Relaxed structures: Zr

The amount of Ti in Zr was varied, by putting it in place of one Zr atom (11-fold site) in cells of 36, 18 and 9 atoms. In each cell the atoms and the lattice relaxed.

Zr (P6/mmm), relaxed in LDA (Quantum ESPRESSO):
{"group": "P6/mmm", "cell": {"a": 4.92, "c": 3.085}, "sites": [["Zr", "1b", 0, 0, 0.5], ["Zr", "2c", "1/3", "2/3", 0]]}

Ti substituting for Zr (11-fold site) in Zr (P6/mmm), 2.78% Ti, relaxed in LDA (Quantum ESPRESSO):
{"group": "Amm2", "cell": {"a": 9.213, "b": 9.829, "c": 17.027}, "sites": [["Ti", "2a", 0, 0, 0.8333], ["Zr", "2a", 0, 0, 0.1667], ["Zr", "2a", 0, 0, 0.3338], ["Zr", "2a", 0, 0, 0.6701], ["Zr", "2b", 0.5, 0, 0.5], ["Zr", "2b", 0.5, 0, 0.9995], ["Zr", "4c", 0.1657, 0, 0.9986], ["Zr", "4c", 0.1657, 0, 0.5], ["Zr", "4c", 0.3287, 0, 0.8333], ["Zr", "4c", 0.3331, 0, 0.333], ["Zr", "4c", 0.3334, 0, 0.6663], ["Zr", "4c", 0.3335, 0, 0.1667], ["Zr", "4d", 0, 0.245, 0.915], ["Zr", "4d", 0, 0.2492, 0.5831], ["Zr", "4e", 0.5, 0.2492, 0.7502], ["Zr", "8f", 0.1657, 0.2479, 0.7507], ["Zr", "8f", 0.3331, 0.2496, 0.0835], ["Zr", "8f", 0.3334, 0.2494, 0.4169]]}

Ti substituting for Zr (11-fold site) in Zr (P6/mmm), 5.56% Ti, relaxed in LDA (Quantum ESPRESSO):
18
Lattice="2.451 4.2449 -6.1377 2.451 -4.2449 -6.1377 -4.9021 0 -6.1377" pbc="T T T"
Zr -0.003 0.021 -16.887
Zr -0.019 -0.008 -13.801
Zr -0.056 -2.798 -12.275
Zr 2.451 -1.416 -12.258
Zr -0.016 -0.013 -10.75
Zr -2.451 -1.414 -9.264
Zr 0 -2.836 -9.206
Zr -2.445 1.419 -9.207
Zr 2.445 1.419 -9.206
Zr 0 2.831 -9.206
Zr 2.451 -1.414 -9.149
Zr 0.016 -0.013 -7.663
Zr -2.451 -1.416 -6.155
Zr 0.056 -2.798 -6.138
Ti 2.451 -1.416 -6.138
Zr 2.451 1.349 -6.138
Zr 0.019 -0.008 -4.612
Zr 0.003 0.021 -1.526

Ti substituting for Zr (11-fold site) in Zr (P6/mmm), 11.1% Ti, relaxed in LDA (Quantum ESPRESSO):
{"group": "R32", "cell": {"a": 8.448, "c": 9.173}, "sites": [["Ti", "3b", 0, 0, 0.5], ["Zr", "6c", 0, 0, 0.1711], ["Zr", "9d", 0, 0.665, 0], ["Zr", "9e", 0, 0.3244, 0.5]]}
